Relaxed structures: In2GaAs3

In In2GaAs3, a fraction x of the In atoms was replaced by Al. Every composition used one cell of 12 atoms with 4 of these sites, and the atoms and the lattice relaxed.

AlIn3Ga2As6 (P1), relaxed in PBEsol (VASP):
12
Lattice="3.5981 -6.2311 0.0012 3.5986 6.2314 0.0005 -2.3973 -0.0005 6.7793" pbc="T T T"
As 1.733 0.927 0.059
In 1.794 -3.108 2.538
In 5.398 -1.012 2.537
Ga 1.798 0.997 2.548
As 0.667 3.005 3.334
As 0.644 -0.946 3.476
As 4.085 1.05 3.461
Ga 0.604 -1.004 5.939
Al 4.198 1.048 5.932
In 0.602 3.077 5.94
As -0.477 -3.095 6.701
As 2.954 -0.942 6.695

AlInGaAs3 (P1), relaxed in PBEsol (VASP):
12
Lattice="3.552 -6.1616 0.0053 3.5534 6.1624 0.0047 -2.3591 -0.0006 6.6967" pbc="T T T"
As 1.713 0.905 0.045
As 1.882 -3.062 0.051
Al 1.78 -3.074 2.515
In 5.334 -0.993 2.522
Ga 1.778 0.98 2.517
As 4.108 -3.193 3.263
As 0.698 -1.041 3.405
As 4.085 1.15 3.391
Ga 0.602 -1.028 5.868
Al 4.15 1.07 5.863
In 0.605 3.044 5.866
As 2.929 -0.919 6.61

Al3InGa2As6 (P1), relaxed in PBEsol (VASP):
12
Lattice="3.5146 -6.0882 -0.0005 3.5159 6.0889 -0.0012 -2.3451 -0.0006 6.6273" pbc="T T T"
As 1.866 -3.041 0.04
As 5.216 -0.903 0.029
As 1.7 0.906 0.03
Al 1.76 -3.043 2.49
Al 5.273 -0.985 2.485
Ga 1.758 0.978 2.485
As 4.117 -3.049 3.189
As 0.582 -1.026 3.329
As 4.095 1.027 3.319
Ga 0.583 -1.019 5.799
Al 4.094 1.024 5.791
In 0.584 3.043 5.797
